Relaxed structures: LaYP2

In LaYP2, one Y atom in 8 was replaced by Ba or Gd. All runs used one cell of 32 atoms, in which the atoms and the lattice relaxed.

LaYP2 (P4/mmm), relaxed in PBEsol:
{"group": "P4/mmm", "cell": {"a": 4.106, "c": 5.792}, "sites": [["La", "1a", 0, 0, 0], ["P", "1b", 0, 0, 0.5], ["P", "1c", 0.5, 0.5, 0], ["Y", "1d", 0.5, 0.5, 0.5]]}

LaYP2 (P4/mmm), relaxed in HSE06:
{"group": "P4/mmm", "cell": {"a": 4.154, "c": 5.865}, "sites": [["La", "1a", 0, 0, 0], ["P", "1b", 0, 0, 0.5], ["P", "1c", 0.5, 0.5, 0], ["Y", "1d", 0.5, 0.5, 0.5]]}

LaYP2 (P4/mmm), relaxed in HSE03:
{"group": "P4/mmm", "cell": {"a": 4.154, "c": 5.865}, "sites": [["La", "1a", 0, 0, 0], ["P", "1b", 0, 0, 0.5], ["P", "1c", 0.5, 0.5, 0], ["Y", "1d", 0.5, 0.5, 0.5]]}

Ba substituting for Y in LaYP2 (P4/mmm), 1 in 8, relaxed in PBEsol:
{"group": "I4/mmm", "cell": {"a": 11.712, "c": 11.682}, "sites": [["Ba", "2b", 0, 0, 0.5], ["La", "16n", 0, 0.2508, 0.2492], ["P", "4d", 0, 0.5, 0.25], ["P", "4e", 0, 0, 0.2347], ["P", "8f", 0.25, 0.25, 0.25], ["P", "8i", 0, 0.2503, 0], ["P", "8j", 0, 0.2637, 0.5], ["Y", "2a", 0, 0, 0], ["Y", "4c", 0, 0.5, 0], ["Y", "8h", 0.2481, 0.2481, 0]]}

Ba substituting for Y in LaYP2 (P4/mmm), 1 in 8, relaxed in r2SCAN:
{"group": "I4/mmm", "cell": {"a": 11.89, "c": 11.859}, "sites": [["Ba", "2b", 0, 0, 0.5], ["La", "16n", 0, 0.2508, 0.2493], ["P", "4d", 0, 0.5, 0.25], ["P", "4e", 0, 0, 0.2342], ["P", "8f", 0.25, 0.25, 0.25], ["P", "8i", 0, 0.2502, 0], ["P", "8j", 0, 0.2644, 0.5], ["Y", "2a", 0, 0, 0], ["Y", "4c", 0, 0.5, 0], ["Y", "8h", 0.2479, 0.2479, 0]]}

Ba substituting for Y in LaYP2 (P4/mmm), 1 in 8, relaxed in HSE06:
{"group": "I4/mmm", "cell": {"a": 11.846, "c": 11.823}, "sites": [["Ba", "2b", 0, 0, 0.5], ["La", "16n", 0, 0.2508, 0.2493], ["P", "4d", 0, 0.5, 0.25], ["P", "4e", 0, 0, 0.2345], ["P", "8f", 0.25, 0.25, 0.25], ["P", "8i", 0, 0.2503, 0], ["P", "8j", 0, 0.2641, 0.5], ["Y", "2a", 0, 0, 0], ["Y", "4c", 0, 0.5, 0], ["Y", "8h", 0.2481, 0.2481, 0]]}

Ba substituting for Y in LaYP2 (P4/mmm), 1 in 8, relaxed in HSE03:
{"group": "I4/mmm", "cell": {"a": 11.848, "c": 11.825}, "sites": [["Ba", "2b", 0, 0, 0.5], ["La", "16n", 0, 0.2508, 0.2493], ["P", "4d", 0, 0.5, 0.25], ["P", "4e", 0, 0, 0.2345], ["P", "8f", 0.25, 0.25, 0.25], ["P", "8i", 0, 0.2503, 0], ["P", "8j", 0, 0.2641, 0.5], ["Y", "2a", 0, 0, 0], ["Y", "4c", 0, 0.5, 0], ["Y", "8h", 0.2481, 0.2481, 0]]}

Gd substituting for Y in LaYP2 (P4/mmm), 1 in 8, spin-polarized, relaxed in PBEsol:
{"group": "I4/mmm", "cell": {"a": 11.62, "c": 11.593}, "sites": [["Gd", "2b", 0, 0, 0.5], ["La", "16n", 0, 0.2501, 0.2498], ["P", "4d", 0, 0.5, 0.25], ["P", "4e", 0, 0, 0.2494], ["P", "8f", 0.25, 0.25, 0.25], ["P", "8i", 0, 0.25, 0], ["P", "8j", 0, 0.2506, 0.5], ["Y", "2a", 0, 0, 0], ["Y", "4c", 0, 0.5, 0], ["Y", "8h", 0.2498, 0.2498, 0]]}

Gd substituting for Y in LaYP2 (P4/mmm), 1 in 8, spin-polarized, relaxed in r2SCAN:
{"group": "I4/mmm", "cell": {"a": 11.796, "c": 11.775}, "sites": [["Gd", "2b", 0, 0, 0.5], ["La", "16n", 0, 0.2502, 0.2498], ["P", "4d", 0, 0.5, 0.25], ["P", "4e", 0, 0, 0.2491], ["P", "8f", 0.25, 0.25, 0.25], ["P", "8i", 0, 0.25, 0], ["P", "8j", 0, 0.2508, 0.5], ["Y", "2a", 0, 0, 0], ["Y", "4c", 0, 0.5, 0], ["Y", "8h", 0.2498, 0.2498, 0]]}

Gd substituting for Y in LaYP2 (P4/mmm), 1 in 8, spin-polarized, relaxed in HSE06:
{"group": "I4/mmm", "cell": {"a": 11.757, "c": 11.74}, "sites": [["Gd", "2b", 0, 0, 0.5], ["La", "16n", 0, 0.2502, 0.2498], ["P", "4d", 0, 0.5, 0.25], ["P", "4e", 0, 0, 0.2489], ["P", "8f", 0.25, 0.25, 0.25], ["P", "8i", 0, 0.25, 0], ["P", "8j", 0, 0.2511, 0.5], ["Y", "2a", 0, 0, 0], ["Y", "4c", 0, 0.5, 0], ["Y", "8h", 0.2498, 0.2498, 0]]}

Gd substituting for Y in LaYP2 (P4/mmm), 1 in 8, spin-polarized, relaxed in HSE03:
{"group": "I4/mmm", "cell": {"a": 11.757, "c": 11.74}, "sites": [["Gd", "2b", 0, 0, 0.5], ["La", "16n", 0, 0.2502, 0.2498], ["P", "4d", 0, 0.5, 0.25], ["P", "4e", 0, 0, 0.2489], ["P", "8f", 0.25, 0.25, 0.25], ["P", "8i", 0, 0.25, 0], ["P", "8j", 0, 0.2511, 0.5], ["Y", "2a", 0, 0, 0], ["Y", "4c", 0, 0.5, 0], ["Y", "8h", 0.2498, 0.2498, 0]]}
